Relaxed structures: Ir3Ni

Films of Ir3Ni with (100) faces were cut to different thicknesses. Each has the bulk's composition, and bare surfaces. The in-plane lattice was held at the bulk's, and all atoms relaxed.

Ir3Ni (I4/mmm), relaxed in r2SCAN:
{"group": "I4/mmm", "cell": {"a": 3.756, "c": 7.583}, "sites": [["Ir", "2b", 0, 0, 0.5], ["Ir", "4d", 0, 0.5, 0.25], ["Ni", "2a", 0, 0, 0]]}

Ir3Ni (I4/mmm), relaxed in PBEsol:
{"group": "I4/mmm", "cell": {"a": 3.743, "c": 7.555}, "sites": [["Ir", "2b", 0, 0, 0.5], ["Ir", "4d", 0, 0.5, 0.25], ["Ni", "2a", 0, 0, 0]]}

The (100) surface of Ir3Ni (I4/mmm), 3.7 Å film, relaxed in r2SCAN:
8
Lattice="7.5823 0 0 0 3.7563 0 0 0 14.8727" pbc="T T F"
Ni 3.791 1.878 6.533
Ir 1.79 0 6.585
Ir 5.792 0 6.585
Ir 0 1.878 6.677
Ir 3.791 0 8.196
Ni 0 0 8.34
Ir 2.001 1.878 8.288
Ir 5.582 1.878 8.288

The (100) surface of Ir3Ni (I4/mmm), 3.7 Å film, relaxed in PBEsol:
8
Lattice="7.5546 0 0 0 3.7428 0 0 0 14.8727" pbc="T T F"
Ni 3.777 1.871 6.541
Ir 1.791 0 6.583
Ir 5.764 0 6.583
Ir 0 1.871 6.67
Ir 3.777 0 8.202
Ni 0 0 8.332
Ir 1.986 1.871 8.29
Ir 5.568 1.871 8.29

The (100) surface of Ir3Ni (I4/mmm), 5.6 Å film, relaxed in r2SCAN:
12
Lattice="7.5823 0 0 0 3.7563 0 0 0 16.7454" pbc="T T F"
Ir 1.857 0 6.566
Ir 5.725 0 6.566
Ir 0 1.878 6.605
Ni 3.791 1.878 6.618
Ni 0 0 8.373
Ir 3.791 0 8.373
Ir 1.918 1.878 8.373
Ir 5.664 1.878 8.373
Ir 0 1.878 10.141
Ni 3.791 1.878 10.128
Ir 1.857 0 10.18
Ir 5.725 0 10.18

The (100) surface of Ir3Ni (I4/mmm), 5.6 Å film, relaxed in PBEsol:
12
Lattice="7.5546 0 0 0 3.7428 0 0 0 16.7454" pbc="T T F"
Ir 1.853 0 6.569
Ir 5.702 0 6.569
Ir 0 1.871 6.608
Ni 3.777 1.871 6.62
Ni 0 0 8.373
Ir 3.777 0 8.373
Ir 1.911 1.871 8.373
Ir 5.644 1.871 8.373
Ir 0 1.871 10.138
Ni 3.777 1.871 10.125
Ir 1.853 0 10.177
Ir 5.702 0 10.177

The (100) surface of Ir3Ni (I4/mmm), 7.5 Å film, relaxed in r2SCAN:
16
Lattice="7.5823 0 0 0 3.7563 0 0 0 18.618" pbc="T T F"
Ir 1.816 0 6.549
Ir 5.766 0 6.549
Ir 0 1.878 6.627
Ni 3.791 1.878 6.588
Ir 3.791 0 8.294
Ni 0 0 8.419
Ir 1.914 1.878 8.363
Ir 5.669 1.878 8.363
Ni 3.791 1.878 10.199
Ir 1.878 0 10.256
Ir 5.705 0 10.256
Ir 0 1.878 10.324
Ni 0 0 12.03
Ir 3.791 0 11.991
Ir 1.975 1.878 12.069
Ir 5.607 1.878 12.069

The (100) surface of Ir3Ni (I4/mmm), 7.5 Å film, relaxed in PBEsol:
16
Lattice="7.5546 0 0 0 3.7428 0 0 0 18.618" pbc="T T F"
Ir 1.819 0 6.556
Ir 5.735 0 6.556
Ir 0 1.871 6.629
Ni 3.777 1.871 6.598
Ir 3.777 0 8.31
Ni 0 0 8.412
Ir 1.906 1.871 8.365
Ir 5.649 1.871 8.365
Ni 3.777 1.871 10.206
Ir 1.872 0 10.253
Ir 5.683 0 10.253
Ir 0 1.871 10.308
Ni 0 0 12.02
Ir 3.777 0 11.989
Ir 1.958 1.871 12.062
Ir 5.596 1.871 12.062

The (100) surface of Ir3Ni (I4/mmm), 9.4 Å film, relaxed in r2SCAN:
20
Lattice="7.5823 0 0 0 3.7563 0 0 0 20.4907" pbc="T T F"
Ir 1.819 0 6.553
Ir 5.763 0 6.553
Ir 0 1.878 6.618
Ni 3.791 1.878 6.581
Ir 3.791 0 8.296
Ni 0 0 8.398
Ir 1.927 1.878 8.353
Ir 5.655 1.878 8.353
Ir 1.915 0 10.245
Ir 5.667 0 10.245
Ir 0 1.878 10.245
Ni 3.791 1.878 10.245
Ni 0 0 12.093
Ir 1.927 1.878 12.138
Ir 5.655 1.878 12.138
Ir 3.791 0 12.195
Ir 1.819 0 13.937
Ir 5.763 0 13.937
Ir 0 1.878 13.873
Ni 3.791 1.878 13.909

The (100) surface of Ir3Ni (I4/mmm), 9.4 Å film, relaxed in PBEsol:
20
Lattice="7.5546 0 0 0 3.7428 0 0 0 20.4907" pbc="T T F"
Ir 1.819 0 6.563
Ir 5.736 0 6.563
Ir 0 1.871 6.625
Ni 3.777 1.871 6.596
Ir 3.777 0 8.313
Ni 0 0 8.402
Ir 1.916 1.871 8.36
Ir 5.639 1.871 8.36
Ir 1.907 0 10.245
Ir 5.648 0 10.245
Ir 0 1.871 10.245
Ni 3.777 1.871 10.245
Ni 0 0 12.089
Ir 1.916 1.871 12.131
Ir 5.639 1.871 12.131
Ir 3.777 0 12.178
Ir 1.819 0 13.928
Ir 5.736 0 13.928
Ir 0 1.871 13.866
Ni 3.777 1.871 13.894
